Relaxed structures: AgPSe

Biaxial strain was applied to AgPSe in the (001) plane. Positive strain is tensile. Indices refer to the conventional cell of the ordered crystal (Pnma). The atoms and the rest of the lattice relaxed, so that the only stress is the imposed one.

AgPSe (Pnma), relaxed in PBEsol (VASP):
{"group": "Pnma", "cell": {"a": 12.248, "b": 3.634, "c": 5.935}, "sites": [["Ag", "4c", 0.1421, 0.25, 0.0964], ["P", "4c", 0.0059, 0.25, 0.3824], ["Se", "4c", 0.1616, 0.75, 0.7784]]}

AgPSe (Pnma), -1.6% biaxial strain in the (001) plane, relaxed in r2SCAN (VASP):
{"group": "Pnma", "cell": {"a": 12.215, "b": 3.593, "c": 6.119}, "sites": [["Ag", "4c", 0.1383, 0.25, 0.0967], ["P", "4c", 0.0038, 0.25, 0.3822], ["Se", "4c", 0.1615, 0.75, 0.7739]]}

AgPSe (Pnma), -1.6% biaxial strain in the (001) plane, relaxed in PBEsol (VASP):
{"group": "Pnma", "cell": {"a": 12.052, "b": 3.576, "c": 6.045}, "sites": [["Ag", "4c", 0.1411, 0.25, 0.0954], ["P", "4c", 0.0067, 0.25, 0.3835], ["Se", "4c", 0.1621, 0.75, 0.7788]]}

AgPSe (Pnma), -0.8% biaxial strain in the (001) plane, relaxed in r2SCAN (VASP):
{"group": "Pnma", "cell": {"a": 12.314, "b": 3.622, "c": 6.065}, "sites": [["Ag", "4c", 0.1386, 0.25, 0.097], ["P", "4c", 0.0034, 0.25, 0.3816], ["Se", "4c", 0.1612, 0.75, 0.7734]]}

AgPSe (Pnma), -0.8% biaxial strain in the (001) plane, relaxed in PBEsol (VASP):
{"group": "Pnma", "cell": {"a": 12.15, "b": 3.605, "c": 5.989}, "sites": [["Ag", "4c", 0.1417, 0.25, 0.0961], ["P", "4c", 0.0063, 0.25, 0.3829], ["Se", "4c", 0.1618, 0.75, 0.7787]]}

AgPSe (Pnma), +0.8% biaxial strain in the (001) plane, relaxed in r2SCAN (VASP):
{"group": "Pnma", "cell": {"a": 12.513, "b": 3.681, "c": 5.961}, "sites": [["Ag", "4c", 0.139, 0.25, 0.0968], ["P", "4c", 0.0028, 0.25, 0.3805], ["Se", "4c", 0.1606, 0.75, 0.7721]]}

AgPSe (Pnma), +0.8% biaxial strain in the (001) plane, relaxed in PBEsol (VASP):
{"group": "Pnma", "cell": {"a": 12.346, "b": 3.663, "c": 5.88}, "sites": [["Ag", "4c", 0.1423, 0.25, 0.0963], ["P", "4c", 0.0055, 0.25, 0.3819], ["Se", "4c", 0.1614, 0.75, 0.7777]]}

AgPSe (Pnma), +1.6% biaxial strain in the (001) plane, relaxed in r2SCAN (VASP):
{"group": "Pnma", "cell": {"a": 12.612, "b": 3.71, "c": 5.908}, "sites": [["Ag", "4c", 0.1388, 0.25, 0.0957], ["P", "4c", 0.0025, 0.25, 0.38], ["Se", "4c", 0.1604, 0.75, 0.7709]]}

AgPSe (Pnma), +1.6% biaxial strain in the (001) plane, relaxed in PBEsol (VASP):
{"group": "Pnma", "cell": {"a": 12.444, "b": 3.692, "c": 5.825}, "sites": [["Ag", "4c", 0.1424, 0.25, 0.0959], ["P", "4c", 0.0052, 0.25, 0.3813], ["Se", "4c", 0.1612, 0.75, 0.7769]]}

AgPSe (Pnma), +1.6% biaxial strain in the (001) plane, other dimensions held, relaxed in r2SCAN (VASP):
{"group": "Pnma", "cell": {"a": 12.612, "b": 3.71, "c": 6.013}, "sites": [["Ag", "4c", 0.1394, 0.25, 0.0974], ["P", "4c", 0.0029, 0.25, 0.3806], ["Se", "4c", 0.1591, 0.75, 0.7732]]}

AgPSe (Pnma), +1.6% biaxial strain in the (001) plane, other dimensions held, relaxed in PBEsol (VASP):
{"group": "Pnma", "cell": {"a": 12.444, "b": 3.692, "c": 5.935}, "sites": [["Ag", "4c", 0.1432, 0.25, 0.098], ["P", "4c", 0.0055, 0.25, 0.3817], ["Se", "4c", 0.1599, 0.75, 0.7798]]}
